Relaxed structures: NiMoO4

In NiMoO4, one Ni atom in 4 (site 1 of 2) was replaced by Al or Ga. All runs used one cell of 24 atoms, in which the atoms and the lattice relaxed.

NiMoO4 (C2/m), spin-polarized, relaxed in r2SCAN:
{"group": "C2/m", "cell": {"a": 9.559, "b": 8.747, "c": 7.626, "beta": 113.98}, "sites": [["Mo", "4h", 0, 0.2196, 0.5], ["Mo", "4i", 0.2202, 0, 0.8623], ["Ni", "4g", 0, 0.1855, 0], ["Ni", "4i", 0.1853, 0, 0.3429], ["O", "4i", 0.1498, 0, 0.0614], ["O", "4i", 0.1536, 0, 0.5886], ["O", "8j", 0.0001, 0.1514, 0.7373], ["O", "8j", 0.1568, 0.3397, 0.5804], ["O", "8j", 0.1597, 0.3434, 0.0769]]}

Al substituting for Ni (site 1 of 2) in NiMoO4 (C2/m), 1 in 4, spin-polarized, relaxed in r2SCAN:
24
Lattice="4.7427 -4.3045 -0.0072 4.7427 4.3045 -0.0072 -3.0898 0 6.9935" pbc="T T T"
Al 4.743 -2.707 -0.007
Ni 4.743 2.731 -0.007
O 1.205 0.101 0.437
O 5.988 -1.427 0.506
O 6.001 1.352 0.563
Mo 6.971 -0.01 0.957
O 3.943 -2.956 1.745
O 3.901 3.001 1.804
Ni 0.707 -0.026 2.397
O 1.952 -1.407 2.941
O 6.764 0.014 2.874
O 1.94 1.368 2.956
Mo 3.198 -2.462 3.49
Mo 3.198 2.417 3.49
O 4.444 -1.407 4.038
O 4.456 1.368 4.023
O -0.369 0.014 4.105
Ni 5.689 -0.026 4.582
O 2.452 -2.956 5.234
O 2.494 3.001 5.175
Mo -0.575 -0.01 6.022
O 0.395 1.352 6.416
O 0.408 -1.427 6.473
O 5.19 0.101 6.542

Al substituting for Ni (site 1 of 2) in NiMoO4 (C2/m), 1 in 4, spin-polarized, relaxed in PBEsol:
24
Lattice="4.7137 -4.2798 -0.0232 4.7137 4.2798 -0.0232 -3.0945 0 7.0056" pbc="T T T"
Al 4.714 -2.715 -0.023
Ni 4.714 2.687 -0.023
O 1.201 0.088 0.422
O 5.954 -1.428 0.49
O 5.958 1.344 0.539
Mo 6.937 -0.025 0.936
O 3.918 -2.935 1.73
O 3.885 3.001 1.793
Ni 0.706 -0.015 2.399
O 6.726 0.021 2.839
O 1.919 -1.382 2.931
O 1.904 1.36 2.941
Mo 3.166 -2.447 3.48
Mo 3.166 2.415 3.48
O 4.414 -1.382 4.028
O 4.429 1.36 4.019
O -0.393 0.021 4.12
Ni 5.627 -0.015 4.56
O 2.415 -2.935 5.229
O 2.448 3.001 5.166
Mo -0.604 -0.025 6.023
O 0.375 1.344 6.42
O 0.379 -1.428 6.469
O 5.132 0.088 6.537

Al substituting for Ni (site 1 of 2) in NiMoO4 (C2/m), 1 in 4, spin-polarized, relaxed in r2SCAN+rVV10:
24
Lattice="4.7289 -4.291 -0.0093 4.7289 4.291 -0.0093 -3.0839 0 6.9774" pbc="T T T"
Al 4.729 -2.699 -0.009
Ni 4.729 2.726 -0.009
O 1.203 0.101 0.441
O 5.971 -1.426 0.504
O 5.98 1.355 0.561
Mo 6.951 -0.007 0.951
O 3.929 -2.948 1.735
O 3.887 2.99 1.793
Ni 0.7 -0.027 2.389
O 1.938 -1.402 2.932
O 6.743 0.012 2.869
O 1.926 1.362 2.948
Mo 3.187 -2.455 3.479
Mo 3.187 2.408 3.479
O 4.436 -1.402 4.026
O 4.448 1.362 4.011
O -0.369 0.012 4.09
Ni 5.674 -0.027 4.57
O 2.445 -2.948 5.224
O 2.487 2.99 5.166
Mo -0.577 -0.007 6.008
O 0.394 1.355 6.398
O 0.403 -1.426 6.455
O 5.171 0.101 6.517

Ga substituting for Ni (site 1 of 2) in NiMoO4 (C2/m), 1 in 4, spin-polarized, relaxed in r2SCAN:
24
Lattice="4.7637 -4.3414 -0.0154 4.7637 4.3414 -0.0154 -3.1154 0 7.0267" pbc="T T T"
Ga 4.764 -2.705 -0.015
Ni 4.764 2.757 -0.015
O 1.227 0.059 0.441
O 6.047 -1.407 0.524
O 6.037 1.373 0.547
Mo 7.011 0.02 0.966
O 3.937 -3.012 1.772
O 3.926 3.026 1.823
Ni 0.714 -0.039 2.413
O 6.787 0.022 2.88
O 1.956 -1.424 2.961
O 1.954 1.381 2.953
Mo 3.206 -2.482 3.498
Mo 3.206 2.434 3.498
O 4.456 -1.424 4.034
O 4.458 1.381 4.043
O -0.375 0.022 4.116
Ni 5.698 -0.039 4.582
O 2.475 -3.012 5.224
O 2.486 3.026 5.173
Mo -0.599 0.02 6.03
O 0.375 1.373 6.448
O 0.365 -1.407 6.472
O 5.185 0.059 6.555

Ga substituting for Ni (site 1 of 2) in NiMoO4 (C2/m), 1 in 4, spin-polarized, relaxed in PBEsol:
24
Lattice="4.7325 -4.315 -0.0365 4.7325 4.315 -0.0365 -3.1261 0 7.0508" pbc="T T T"
Ga 4.732 -2.714 -0.037
Ni 4.732 2.715 -0.037
O 1.221 0.042 0.422
O 6.008 -1.408 0.505
O 5.996 1.367 0.515
Mo 6.973 0.004 0.939
O 3.909 -2.99 1.758
O 3.903 3.024 1.812
Ni 0.709 -0.029 2.42
O 6.744 0.031 2.837
O 1.913 1.372 2.938
O 1.918 -1.397 2.951
Mo 3.169 -2.465 3.489
Mo 3.169 2.432 3.489
O 4.42 -1.397 4.026
O 4.426 1.372 4.04
O -0.405 0.031 4.14
Ni 5.63 -0.029 4.558
O 2.43 -2.99 5.22
O 2.436 3.024 5.166
Mo -0.634 0.004 6.039
O 0.331 -1.408 6.473
O 0.343 1.367 6.463
O 5.118 0.042 6.556

Ga substituting for Ni (site 1 of 2) in NiMoO4 (C2/m), 1 in 4, spin-polarized, relaxed in r2SCAN+rVV10:
24
Lattice="4.7492 -4.3274 -0.0181 4.7492 4.3274 -0.0181 -3.1099 0 7.011" pbc="T T T"
Ga 4.749 -2.698 -0.018
Ni 4.749 2.751 -0.018
O 1.224 0.058 0.445
O 6.029 -1.408 0.519
O 6.016 1.376 0.544
Mo 6.99 0.021 0.958
O 3.923 -3.002 1.762
O 3.91 3.015 1.811
Ni 0.707 -0.039 2.405
O 6.764 0.02 2.873
O 1.939 1.375 2.945
O 1.942 -1.419 2.951
Mo 3.194 -2.474 3.487
Mo 3.194 2.426 3.487
O 4.447 -1.419 4.023
O 4.449 1.375 4.03
O -0.375 0.02 4.101
Ni 5.681 -0.039 4.57
O 2.466 -3.002 5.212
O 2.479 3.015 5.164
Mo -0.601 0.021 6.017
O 0.373 1.376 6.431
O 0.36 -1.408 6.456
O 5.164 0.058 6.53
